Relaxed structures from a DFT study of Ta on B's site in BN (F-43m)

They can include metastable forms and reference structures, such as a clean host or a free molecule. Learned potentials proposed many of the starting structures, and made any amorphous part.

A periodic cell (B63N64Ta, charge +1, net moment 1 μB), relaxed in HSE06:
128
Lattice="-7.2194 0 7.2194 0 7.2194 7.2194 -7.2194 7.2194 0" pbc="T T T"
Ta -7.218 7.218 0.023
B -1.808 3.61 1.807
B -3.6 5.406 1.808
N -2.707 2.704 2.703
N -4.511 4.509 2.703
N -6.318 6.318 2.703
N -8.119 8.113 2.703
B -1.808 1.806 3.612
B -3.609 3.607 3.607
B -9.03 5.407 3.622
B -5.41 5.406 3.612
B -1.808 5.407 3.601
B -7.219 7.216 3.615
B -3.608 7.215 3.608
B -5.407 9.024 3.622
B -7.219 10.827 3.609
N -4.511 2.704 4.507
N -6.316 4.509 4.508
N -2.707 4.508 4.507
N -8.121 6.313 4.509
N -4.514 6.311 4.507
N -9.923 8.121 4.507
N -6.316 8.119 4.509
N -8.122 9.923 4.508
B -3.6 1.807 5.406
B -9.028 3.618 5.409
B -5.41 3.611 5.407
B -1.808 3.602 5.407
B -10.812 5.407 5.407
B -7.217 5.412 5.413
B -3.618 5.406 5.406
B -9.02 7.218 5.413
B -5.417 7.214 5.413
B -7.221 9.02 5.413
B -3.626 9.025 5.407
B -5.409 10.813 5.409
N -6.319 2.702 6.317
N -8.121 4.509 6.312
N -4.514 4.508 6.31
N -9.921 6.313 6.311
N -6.318 6.313 6.313
N -2.717 6.314 6.312
N -11.72 8.118 6.312
N -8.12 8.118 6.313
N -4.516 8.119 6.312
N -9.923 9.924 6.31
N -6.317 9.923 6.312
N -8.119 11.729 6.316
B -7.218 3.612 7.216
B -3.609 3.606 7.214
B -9.02 5.412 7.219
B -5.417 5.411 7.215
B -10.814 7.217 7.216
B -7.219 7.216 7.216
B -3.624 7.215 7.216
B -9.02 9.021 7.214
B -5.418 9.02 7.219
B -12.564 9.083 7.232
B -7.22 10.82 7.216
B -3.61 10.826 7.219
B -9.092 12.568 7.232
N -8.118 2.702 8.113
N -9.924 4.508 8.119
N -6.316 4.508 8.118
N -11.721 6.315 8.117
N -8.12 6.313 8.117
N -4.517 6.312 8.118
N -9.921 8.12 8.118
N -6.317 8.118 8.117
N -2.717 8.117 8.117
N -8.121 9.923 8.118
N -4.514 9.924 8.119
N -11.695 9.956 8.121
N -9.961 11.695 8.121
N -6.32 11.729 8.113
N -13.331 8.292 8.295
N -8.326 13.359 8.294
B -5.408 3.62 9.026
B -7.22 5.412 9.02
B -3.628 5.405 9.028
B -9.02 7.214 9.02
B -5.417 7.218 9.02
B -10.81 9.026 9.028
B -7.217 9.02 9.02
B -3.618 9.026 9.027
B -9.029 10.811 9.026
B -5.411 10.821 9.026
B -12.561 7.235 9.087
B -14.418 9.077 9.078
B -7.239 12.574 9.077
B -9.096 14.415 9.087
N -8.122 4.508 9.921
N -9.923 6.311 9.922
N -6.316 6.313 9.921
N -8.121 8.119 9.92
N -4.514 8.121 9.922
N -9.924 9.924 9.924
N -6.316 9.924 9.921
N -11.733 11.727 9.924
N -11.693 8.12 9.957
N -13.533 9.951 9.952
N -8.124 11.7 9.951
N -9.964 13.531 9.957
B -5.409 5.408 10.814
B -7.219 7.216 10.818
B -3.611 7.217 10.828
B -9.029 9.024 10.813
B -5.411 9.025 10.821
B -10.829 10.825 10.827
B -7.218 10.825 10.827
N -8.121 6.316 11.723
N -9.959 8.12 11.695
N -6.317 8.116 11.723
N -11.732 9.924 11.728
N -8.124 9.949 11.701
N -13.533 11.703 11.702
N -9.925 11.727 11.728
N -11.698 13.531 11.696
B -9.088 7.233 12.567
B -7.237 9.071 12.577
B -14.421 12.581 12.578
B -12.57 14.418 12.568
N -8.309 8.278 13.358
N -13.349 13.373 13.359
N -9.959 9.953 13.53
N -11.698 11.699 13.53
B -9.09 9.081 14.416
B -12.569 12.571 14.416

A periodic cell (B63N64Ta, net moment 2 μB), relaxed in HSE06:
128
Lattice="-7.2194 0 7.2194 0 7.2194 7.2194 -7.2194 7.2194 0" pbc="T T T"
B -1.806 3.61 1.806
B -3.609 5.413 1.806
N -2.707 2.705 2.705
N -4.513 4.511 2.706
N -6.322 6.32 2.71
N -8.118 8.116 2.71
B -3.611 3.608 3.61
B -9.03 5.409 3.622
B -5.415 5.412 3.613
B -1.806 5.413 3.608
B -7.22 7.218 3.614
B -3.611 7.22 3.61
B -9.026 9.023 3.613
B -5.409 9.029 3.624
B -7.218 10.828 3.61
N -4.514 2.705 4.512
N -6.317 4.511 4.512
N -2.708 4.511 4.511
N -8.123 6.315 4.513
N -4.514 6.314 4.512
N -9.926 8.121 4.512
N -6.316 8.122 4.513
N -8.124 9.924 4.512
B -9.031 3.624 5.408
B -5.415 3.61 5.415
B -10.816 5.407 5.409
B -7.219 5.414 5.416
B -3.613 5.413 5.415
B -9.024 7.219 5.416
B -5.416 7.217 5.416
B -10.828 9.023 5.415
B -7.221 9.022 5.416
B -3.625 9.03 5.408
B -9.026 10.825 5.415
B -5.409 10.814 5.409
N -6.323 2.708 6.321
N -8.123 4.513 6.315
N -4.514 4.512 6.314
N -9.925 6.315 6.315
N -6.318 6.316 6.316
N -2.712 6.321 6.32
N -11.729 8.115 6.32
N -8.122 8.12 6.316
N -4.515 8.122 6.314
N -9.926 9.924 6.314
N -6.317 9.923 6.314
N -8.118 11.726 6.319
Ta -7.209 0.016 7.205
B -7.22 3.61 7.22
B -9.024 5.414 7.221
B -5.416 5.414 7.219
B -10.827 7.218 7.22
B -7.22 7.218 7.22
B -3.614 7.218 7.22
B -9.024 9.022 7.219
B -5.416 9.022 7.221
B -10.828 10.829 7.222
B -7.22 10.824 7.22
B -3.611 10.828 7.217
B -12.581 9.075 7.255
B -9.073 12.584 7.252
N -8.118 2.708 8.115
N -9.926 4.512 8.121
N -6.317 4.513 8.121
N -11.73 6.32 8.116
N -8.122 6.316 8.12
N -4.515 6.315 8.121
N -9.925 8.121 8.121
N -6.318 8.12 8.12
N -2.711 8.117 8.115
N -8.123 9.923 8.121
N -4.514 9.924 8.122
N -11.696 9.962 8.124
N -9.961 11.696 8.124
N -6.321 11.726 8.116
N -13.339 8.318 8.322
N -8.312 13.345 8.311
B -5.409 3.623 9.031
B -7.221 5.414 9.024
B -3.622 5.409 9.029
B -9.024 7.217 9.024
B -5.416 7.219 9.024
B -10.815 9.03 9.03
B -7.219 9.022 9.024
B -3.613 9.023 9.025
B -9.03 10.816 9.029
B -5.415 10.825 9.025
B -12.582 7.251 9.081
B -14.405 9.075 9.081
B -7.253 12.582 9.075
B -9.074 14.404 9.075
N -8.124 4.512 9.924
N -9.926 6.314 9.924
N -6.317 6.315 9.923
N -8.123 8.122 9.923
N -4.514 8.121 9.925
N -9.927 9.927 9.925
N -6.316 9.924 9.925
N -11.731 11.731 9.925
N -11.695 8.124 9.961
N -13.533 9.962 9.961
N -8.125 11.696 9.959
N -9.961 13.533 9.959
B -5.409 5.407 10.815
B -7.22 7.218 10.827
B -9.031 9.03 10.815
B -5.415 9.023 10.828
B -10.829 10.829 10.829
B -7.222 10.829 10.828
B -10.828 14.435 10.828
N -8.118 6.32 11.727
N -9.964 8.125 11.693
N -6.323 8.116 11.728
N -11.732 9.926 11.729
N -8.127 9.962 11.693
N -13.533 11.695 11.693
N -9.927 11.731 11.729
N -11.696 13.532 11.694
B -9.082 7.253 12.581
B -7.258 9.078 12.579
B -14.405 12.576 12.582
B -12.581 14.4 12.582
N -8.325 8.319 13.335
N -13.341 13.335 13.339
N -9.964 9.963 13.531
N -11.696 11.694 13.531
B -9.083 9.077 14.402
B -12.581 12.576 14.403

A periodic cell (B63N64Ta, charge -1, net moment 3 μB), relaxed in HSE06:
128
Lattice="-7.2194 0 7.2194 0 7.2194 7.2194 -7.2194 7.2194 0" pbc="T T T"
N -2.705 2.704 2.709
N -4.51 4.509 2.709
N -6.318 6.316 2.719
N -8.116 8.113 2.719
B -5.414 1.802 3.615
B -3.608 3.607 3.614
B -9.027 5.408 3.619
B -5.416 5.415 3.616
B -1.804 5.414 3.616
B -7.216 7.215 3.616
B -3.619 7.223 3.603
B -9.019 9.018 3.616
B -5.412 9.025 3.617
B -7.213 10.822 3.609
N -4.51 2.704 4.516
N -6.315 4.511 4.514
N -2.704 4.51 4.516
N -8.122 6.313 4.516
N -4.511 6.314 4.514
N -9.924 8.119 4.514
N -6.315 8.12 4.516
N -8.12 9.922 4.514
B -5.415 3.61 5.417
B -7.219 5.412 5.415
B -3.607 5.415 5.417
B -9.023 7.216 5.416
B -5.413 7.217 5.415
B -10.823 9.019 5.419
B -7.217 9.022 5.416
B -3.628 9.036 5.407
B -9.02 10.822 5.419
B -5.407 10.818 5.412
N -6.324 2.712 6.319
N -8.124 4.514 6.315
N -4.512 4.512 6.316
N -9.922 6.313 6.316
N -6.317 6.315 6.318
N -2.707 6.325 6.32
N -11.719 8.112 6.322
N -8.12 8.119 6.319
N -4.515 8.121 6.316
N -9.924 9.922 6.317
N -6.313 9.921 6.316
N -8.113 11.717 6.322
B -7.222 3.611 7.224
B -9.025 5.412 7.223
B -5.413 5.412 7.222
B -10.823 7.213 7.226
B -7.218 7.217 7.222
B -3.61 7.221 7.225
B -9.024 9.022 7.224
B -5.413 9.023 7.223
B -10.829 10.826 7.227
B -7.213 10.822 7.227
B -3.616 10.834 7.217
B -12.595 9.052 7.259
B -9.055 12.585 7.263
N -8.122 2.717 8.117
N -9.925 4.512 8.125
N -6.316 4.513 8.123
N -11.718 6.315 8.121
N -8.12 6.316 8.122
N -4.514 6.315 8.123
N -9.922 8.12 8.124
N -6.317 8.119 8.122
N -2.714 8.12 8.117
N -8.121 9.921 8.124
N -4.512 9.923 8.124
N -11.7 9.955 8.122
N -9.96 11.697 8.123
N -6.315 11.715 8.122
N -13.355 8.288 8.3
N -8.292 13.34 8.31
B -9.022 3.612 9.026
B -10.824 5.415 9.025
B -7.22 5.413 9.027
B -9.025 7.216 9.027
B -5.413 7.219 9.027
B -10.823 9.027 9.028
B -7.217 9.023 9.027
B -3.611 9.021 9.026
B -12.63 10.833 9.029
B -9.028 10.82 9.03
B -5.415 10.822 9.026
B -10.837 12.628 9.029
B -12.607 7.238 9.052
B -14.408 9.047 9.056
B -7.238 12.6 9.056
B -9.048 14.404 9.061
N -8.122 4.513 9.929
N -9.924 6.314 9.928
N -6.316 6.315 9.926
N -8.123 8.121 9.925
N -4.513 8.121 9.928
N -9.93 9.928 9.922
N -6.315 9.922 9.928
N -11.732 11.729 9.924
N -11.705 8.12 9.953
N -13.536 9.953 9.955
N -8.121 11.7 9.957
N -9.956 13.533 9.956
B -7.218 7.218 10.834
B -9.035 9.035 10.812
B -10.831 10.829 10.829
B -7.223 10.837 10.823
B -12.627 12.625 10.82
B -10.824 14.431 10.83
N -8.118 6.323 11.736
N -9.976 8.129 11.68
N -6.322 8.117 11.734
N -11.735 9.927 11.727
N -8.128 9.974 11.679
N -13.532 11.693 11.693
N -9.929 11.732 11.727
N -11.696 13.53 11.695
B -9.098 7.262 12.565
B -7.256 9.098 12.569
B -9.036 10.845 12.626
B -14.391 12.576 12.6
B -10.82 12.625 12.631
B -12.581 14.393 12.602
N -8.377 8.384 13.286
N -13.327 13.323 13.353
N -9.977 9.974 13.534
N -11.697 11.695 13.537
Ta -7.287 7.272 14.333
B -9.081 9.085 14.416
B -12.598 12.595 14.423

A periodic cell (B63N64Ta, charge -2), relaxed in HSE06:
128
Lattice="-7.2194 0 7.2194 0 7.2194 7.2194 -7.2194 7.2194 0" pbc="T T T"
B -1.806 3.601 1.797
B -3.617 5.412 1.798
N -2.71 2.697 2.695
N -4.522 4.508 2.695
N -6.322 6.327 2.707
N -8.113 8.117 2.709
B -3.619 3.6 3.6
B -5.43 5.406 3.607
B -1.807 5.412 3.605
B -7.224 7.216 3.612
B -9.032 9.01 3.607
N -4.519 2.7 4.499
N -6.324 4.51 4.503
N -2.716 4.503 4.499
N -8.124 6.315 4.509
N -4.519 6.309 4.505
N -9.928 8.117 4.504
N -6.316 8.123 4.513
N -8.13 9.92 4.505
B -3.608 1.796 5.404
B -5.424 3.61 5.402
B -1.815 3.597 5.409
B -7.224 5.404 5.407
B -3.624 5.405 5.408
B -9.033 7.216 5.408
B -5.417 7.214 5.411
B -1.87 7.232 5.379
B -7.224 9.022 5.411
B -7.207 12.563 5.379
B -5.641 0.125 5.58
B -7.045 1.533 5.628
N -6.277 2.731 6.34
N -8.12 4.509 6.309
N -4.516 4.51 6.306
N -9.929 6.318 6.311
N -6.32 6.314 6.311
N -2.739 6.299 6.301
N -8.125 8.12 6.312
N -4.52 8.118 6.308
N -11.706 8.154 6.341
N -9.93 9.924 6.307
N -6.321 9.92 6.307
N -8.141 11.701 6.302
B -7.211 3.606 7.205
B -3.597 3.624 7.221
B -9.027 5.409 7.207
B -5.416 5.41 7.216
B -10.829 7.226 7.209
B -7.223 7.216 7.216
B -3.621 7.208 7.211
B -9.03 9.024 7.217
B -5.419 9.02 7.215
B -1.871 9.025 7.179
B -7.232 10.818 7.211
B -9.065 12.595 7.226
B -5.414 12.559 7.18
Ta -14.225 7.416 7.289
B -12.523 9.135 7.261
N -8.106 2.693 8.111
N -9.929 4.508 8.115
N -6.316 4.513 8.121
N -11.743 6.33 8.113
N -8.125 6.314 8.115
N -4.52 6.31 8.115
N -9.925 8.124 8.123
N -6.323 8.117 8.112
N -2.735 8.111 8.109
N -8.131 9.92 8.115
N -4.519 9.92 8.114
N -11.666 9.993 8.145
N -9.953 11.709 8.111
N -6.33 11.702 8.11
N -8.293 13.371 8.197
N -13.243 8.411 8.433
B -7.217 5.413 9.023
B -9.026 7.223 9.024
B -5.418 7.214 9.023
B -1.831 7.178 8.997
B -10.799 9.045 9.043
B -7.227 9.022 9.024
B -3.622 9.006 9.015
B -9.029 10.833 9.026
B -5.435 10.816 9.017
B -12.616 10.86 9.043
B -10.829 12.632 9.026
B -7.264 12.61 8.994
B -12.555 7.252 9.123
B -14.407 9.098 9.119
N -8.127 4.508 9.919
N -9.93 6.312 9.92
N -6.32 6.309 9.914
N -8.131 8.121 9.915
N -4.515 8.115 9.912
N -9.927 9.934 9.919
N -6.326 9.925 9.912
N -11.727 11.737 9.922
N -8.121 11.726 9.927
N -9.939 13.54 9.931
N -11.67 8.127 9.989
N -13.532 9.985 9.987
B -10.814 7.224 10.843
B -7.221 7.22 10.814
B -5.431 9.011 10.807
B -9.01 9.058 10.84
B -14.435 10.842 10.841
B -10.82 10.841 10.828
B -7.26 10.814 10.835
B -12.608 12.649 10.839
B -9.032 12.629 10.821
B -10.844 14.407 10.835
B -12.617 9.04 10.858
N -6.319 8.115 11.643
N -8.129 6.309 11.722
N -9.955 8.121 11.701
N -11.726 9.931 11.735
N -8.179 9.996 11.66
N -13.538 11.701 11.698
N -9.929 11.739 11.725
N -11.677 13.5 11.676
B -10.829 9.028 12.629
B -12.628 10.827 12.629
B -9.016 10.819 12.592
B -10.838 12.643 12.599
N -8.369 8.236 13.381
N -13.414 13.272 13.376
N -9.958 9.954 13.531
N -11.7 11.697 13.532
B -10.829 10.825 14.421

A periodic cell (B63N64Ta, charge -1, net moment 1 μB), relaxed in HSE06:
128
Lattice="-7.2194 0 7.2194 0 7.2194 7.2194 -7.2194 7.2194 0" pbc="T T T"
B -1.807 3.594 1.807
B -3.612 5.408 1.806
B -7.189 9.057 1.895
N -2.709 2.693 2.706
N -4.515 4.504 2.707
N -6.316 6.318 2.714
N -8.113 8.114 2.732
B -3.612 3.598 3.61
B -5.417 5.408 3.613
B -1.808 5.407 3.61
B -7.22 7.213 3.618
B -3.61 7.218 3.611
B -9.023 9.011 3.62
B -5.406 9.034 3.63
B -7.215 10.835 3.622
N -4.514 2.692 4.511
N -6.317 4.503 4.514
N -2.711 4.503 4.511
N -8.121 6.309 4.516
N -4.515 6.309 4.512
N -9.924 8.115 4.513
N -6.314 8.119 4.517
N -8.123 9.921 4.515
B -5.414 3.591 5.414
B -7.22 5.406 5.415
B -3.614 5.407 5.416
B -9.025 7.213 5.416
B -5.416 7.214 5.415
B -10.819 9.012 5.416
B -7.219 9.02 5.416
B -3.629 9.033 5.407
B -9.023 10.819 5.418
B -5.413 10.826 5.413
B -7.197 12.578 5.399
N -6.328 2.678 6.326
N -8.123 4.503 6.316
N -4.517 4.503 6.313
N -9.923 6.31 6.319
N -6.319 6.31 6.316
N -2.717 6.316 6.313
N -11.707 8.113 6.327
N -8.121 8.116 6.317
N -4.519 8.119 6.311
N -9.923 9.921 6.316
N -6.317 9.921 6.314
N -8.124 11.708 6.314
Ta -7.17 0.264 7.187
B -7.222 3.591 7.223
B -9.025 5.406 7.221
B -5.415 5.406 7.22
B -10.823 7.213 7.223
B -7.22 7.213 7.22
B -3.619 7.212 7.219
B -9.024 9.021 7.221
B -5.417 9.02 7.219
B -1.893 9.053 7.186
B -10.815 10.839 7.225
B -7.221 10.822 7.219
B -3.622 10.835 7.214
B -9.033 12.598 7.242
B -5.403 12.579 7.195
B -12.539 9.067 7.269
N -8.117 2.684 8.115
N -9.927 4.505 8.123
N -6.319 4.503 8.121
N -11.732 6.318 8.123
N -8.123 6.31 8.12
N -4.519 6.309 8.118
N -9.921 8.118 8.126
N -6.32 8.116 8.118
N -2.734 8.113 8.11
N -8.124 9.92 8.121
N -4.518 9.92 8.12
N -11.676 9.976 8.13
N -9.947 11.713 8.118
N -6.319 11.709 8.12
N -8.234 13.362 8.228
N -13.277 8.362 8.393
B -7.222 5.406 9.025
B -9.026 7.213 9.025
B -5.416 7.213 9.024
B -10.808 9.033 9.036
B -7.222 9.02 9.023
B -3.62 9.01 9.022
B -12.622 10.845 9.039
B -9.024 10.831 9.024
B -5.42 10.819 9.022
B -10.828 12.636 9.028
B -7.245 12.599 9.03
B -9.004 14.411 9.003
B -12.574 7.244 9.099
N -8.126 4.505 9.923
N -9.928 6.309 9.924
N -6.321 6.309 9.92
N -8.128 8.118 9.919
N -4.516 8.114 9.922
N -9.924 9.935 9.923
N -6.319 9.921 9.921
N -11.728 11.738 9.927
N -8.12 11.713 9.944
N -9.944 13.538 9.941
N -11.684 8.125 9.973
N -13.532 9.975 9.978
B -7.224 7.21 10.823
B -9.036 9.033 10.809
B -5.417 9.011 10.82
B -10.829 10.837 10.829
B -7.226 10.839 10.815
B -12.629 12.633 10.826
B -9.028 12.636 10.827
B -10.825 14.428 10.825
N -8.128 6.315 11.728
N -9.972 8.125 11.684
N -6.331 8.113 11.705
N -11.733 9.933 11.732
N -8.131 9.974 11.677
N -13.537 11.708 11.703
N -9.929 11.738 11.726
N -11.708 13.537 11.706
B -7.273 9.062 12.543
B -9.097 7.242 12.575
B -9.038 10.845 12.623
B -10.827 12.633 12.629
B -12.641 14.397 12.638
N -8.389 8.35 13.283
N -13.404 13.326 13.398
N -9.978 9.974 13.53
N -11.706 11.708 13.535

A periodic cell (B63N64Ta, charge +2), relaxed in DD-RSH-CAM:
128
Lattice="-7.2194 0 7.2194 0 7.2194 7.2194 -7.2194 7.2194 0" pbc="T T T"
B -3.61 3.609 0.005
B -5.346 5.345 0
Ta -7.22 7.218 0.031
B -3.621 1.812 1.814
B -5.407 3.598 1.814
B -1.814 3.619 1.814
B -3.599 5.405 1.814
N -2.709 2.708 2.706
N -4.511 4.51 2.706
N -6.319 6.317 2.707
N -8.121 8.119 2.707
B -3.612 0.004 3.611
B -5.406 1.813 3.598
B -1.815 1.813 3.62
B -7.216 3.607 3.611
B -3.61 3.609 3.61
B -0.005 3.61 3.611
B -9.028 5.41 3.628
B -5.406 5.404 3.62
B -1.814 5.405 3.598
B -7.22 7.218 3.626
B -3.609 7.214 3.611
B -5.411 9.027 3.628
N -4.511 2.708 4.508
N -6.315 4.512 4.51
N -2.71 4.51 4.508
N -8.122 6.316 4.512
N -4.514 6.313 4.51
N -9.926 8.123 4.51
N -6.318 8.121 4.512
N -8.125 9.925 4.51
B -5.348 0.003 5.344
B -0.004 5.347 5.344
B -1.873 7.215 5.344
B -3.599 1.813 5.405
B -9.026 3.624 5.412
B -5.406 3.62 5.405
B -1.815 3.598 5.405
B -10.814 5.412 5.412
B -7.217 5.417 5.417
B -3.621 5.404 5.405
B -9.022 7.222 5.417
B -5.418 7.215 5.417
B -7.223 9.02 5.417
B -3.626 9.025 5.412
B -5.413 10.813 5.412
N -6.316 2.712 6.314
N -8.122 4.513 6.315
N -4.513 4.512 6.312
N -9.925 6.317 6.315
N -6.318 6.316 6.315
N -2.714 6.314 6.314
N -11.726 8.122 6.314
N -8.122 8.12 6.315
N -4.515 8.12 6.315
N -9.926 9.925 6.312
N -6.318 9.924 6.315
N -8.124 11.725 6.314
B -5.341 1.878 7.217
B -7.218 3.625 7.218
B -3.61 3.609 7.215
B -1.879 5.34 7.217
B -9.021 5.417 7.222
B -5.418 5.416 7.216
B -10.813 7.22 7.218
B -7.22 7.218 7.219
B -3.627 7.217 7.218
B -9.022 9.021 7.216
B -5.418 9.02 7.222
B -1.874 9.092 7.22
B -7.222 10.812 7.218
N -8.121 2.71 8.119
N -9.927 4.511 8.121
N -6.317 4.513 8.119
N -11.727 6.317 8.12
N -8.122 6.316 8.119
N -4.515 6.316 8.119
N -9.925 8.121 8.119
N -6.318 8.12 8.119
N -2.712 8.12 8.12
N -8.123 9.924 8.119
N -4.513 9.925 8.121
N -11.703 9.955 8.122
N -9.957 11.701 8.122
N -6.319 11.726 8.119
N -13.361 8.295 8.283
N -8.297 13.362 8.283
B -5.411 3.627 9.028
B -7.223 5.417 9.021
B -3.629 5.41 9.028
B -9.022 7.216 9.021
B -5.418 7.221 9.021
B -10.811 9.027 9.028
B -7.217 9.02 9.021
B -9.029 10.81 9.028
B -7.218 1.88 9.097
B -12.559 7.22 9.096
B -1.881 7.217 9.097
B -7.222 12.557 9.097
N -8.125 4.511 9.923
N -9.927 6.313 9.923
N -6.317 6.316 9.922
N -8.122 8.121 9.922
N -4.513 8.123 9.923
N -9.926 9.925 9.926
N -6.315 9.926 9.923
N -11.733 11.732 9.926
N -11.703 8.123 9.954
N -13.535 9.954 9.953
N -8.124 11.701 9.954
N -9.956 13.534 9.954
B -5.413 5.412 10.814
B -7.22 7.218 10.812
B -9.027 9.025 10.814
B -10.83 10.828 10.83
N -8.124 6.314 11.721
N -9.952 8.121 11.705
N -6.315 8.123 11.721
N -11.732 9.926 11.732
N -8.123 9.95 11.705
N -13.537 11.706 11.705
N -9.927 11.731 11.732
N -11.707 13.535 11.705
B -7.216 9.09 12.563
N -8.271 8.268 13.373
N -13.388 13.388 13.373
N -9.951 9.949 13.534
N -11.708 11.707 13.534

A periodic cell (B63N64Ta, charge +1, net moment 1 μB), relaxed in DD-RSH-CAM:
128
Lattice="-7.2194 0 7.2194 0 7.2194 7.2194 -7.2194 7.2194 0" pbc="T T T"
Ta -7.218 7.218 0.023
B -1.808 3.61 1.807
B -3.6 5.406 1.808
N -2.707 2.704 2.703
N -4.511 4.509 2.703
N -6.318 6.318 2.703
N -8.119 8.113 2.703
B -1.809 1.806 3.613
B -3.609 3.607 3.607
B -9.03 5.407 3.623
B -5.41 5.406 3.613
B -1.808 5.406 3.601
B -7.219 7.216 3.616
B -3.608 7.215 3.608
B -5.407 9.024 3.623
B -7.218 10.827 3.609
N -4.511 2.704 4.507
N -6.316 4.508 4.508
N -2.708 4.508 4.507
N -8.121 6.313 4.509
N -4.514 6.311 4.508
N -9.924 8.121 4.508
N -6.316 8.119 4.509
N -8.122 9.923 4.508
B -3.6 1.807 5.407
B -9.028 3.619 5.409
B -5.41 3.611 5.407
B -1.808 3.602 5.407
B -10.812 5.407 5.407
B -7.217 5.412 5.414
B -3.618 5.406 5.407
B -9.02 7.218 5.413
B -5.417 7.214 5.413
B -7.221 9.02 5.414
B -3.626 9.025 5.407
B -5.409 10.813 5.409
N -6.319 2.702 6.317
N -8.121 4.509 6.312
N -4.514 4.508 6.31
N -9.921 6.313 6.311
N -6.318 6.313 6.313
N -2.717 6.314 6.312
N -11.721 8.118 6.312
N -8.12 8.119 6.313
N -4.516 8.119 6.312
N -9.924 9.924 6.31
N -6.317 9.923 6.312
N -8.119 11.729 6.316
B -7.218 3.612 7.216
B -3.609 3.606 7.216
B -9.02 5.412 7.219
B -5.417 5.411 7.215
B -10.814 7.217 7.216
B -7.219 7.216 7.217
B -3.624 7.215 7.216
B -9.02 9.021 7.214
B -5.418 9.02 7.219
B -12.565 9.083 7.234
B -7.22 10.82 7.216
B -3.61 10.826 7.218
B -9.092 12.568 7.233
N -8.117 2.702 8.113
N -9.924 4.508 8.119
N -6.316 4.508 8.118
N -11.721 6.315 8.117
N -8.12 6.313 8.117
N -4.517 6.312 8.118
N -9.921 8.12 8.118
N -6.317 8.118 8.117
N -2.716 8.117 8.116
N -8.121 9.923 8.117
N -4.514 9.924 8.119
N -11.695 9.955 8.12
N -9.961 11.696 8.121
N -6.32 11.729 8.113
N -13.331 8.29 8.297
N -8.326 13.36 8.296
B -5.408 3.62 9.026
B -7.22 5.411 9.02
B -3.628 5.405 9.028
B -9.02 7.214 9.02
B -5.417 7.218 9.02
B -10.809 9.026 9.028
B -7.217 9.02 9.02
B -3.618 9.026 9.027
B -9.029 10.811 9.026
B -5.411 10.821 9.026
B -12.56 7.237 9.088
B -14.417 9.078 9.079
B -7.24 12.573 9.078
B -9.097 14.414 9.088
N -8.122 4.508 9.921
N -9.924 6.311 9.921
N -6.316 6.313 9.92
N -8.121 8.119 9.92
N -4.514 8.121 9.921
N -9.924 9.924 9.924
N -6.316 9.924 9.921
N -11.733 11.727 9.924
N -11.693 8.12 9.958
N -13.533 9.952 9.952
N -8.124 11.7 9.951
N -9.964 13.531 9.958
B -5.409 5.408 10.813
B -7.219 7.216 10.817
B -3.611 7.216 10.828
B -9.029 9.024 10.813
B -5.41 9.025 10.82
B -10.829 10.826 10.827
B -7.219 10.825 10.827
N -8.121 6.316 11.722
N -9.96 8.119 11.695
N -6.317 8.116 11.722
N -11.732 9.924 11.728
N -8.123 9.949 11.7
N -13.534 11.703 11.701
N -9.925 11.727 11.728
N -11.698 13.532 11.695
B -9.089 7.234 12.566
B -7.238 9.072 12.575
B -14.42 12.58 12.576
B -12.569 14.417 12.567
N -8.309 8.277 13.356
N -13.35 13.375 13.357
N -9.959 9.953 13.53
N -11.699 11.699 13.53
B -9.089 9.08 14.414
B -12.569 12.571 14.415
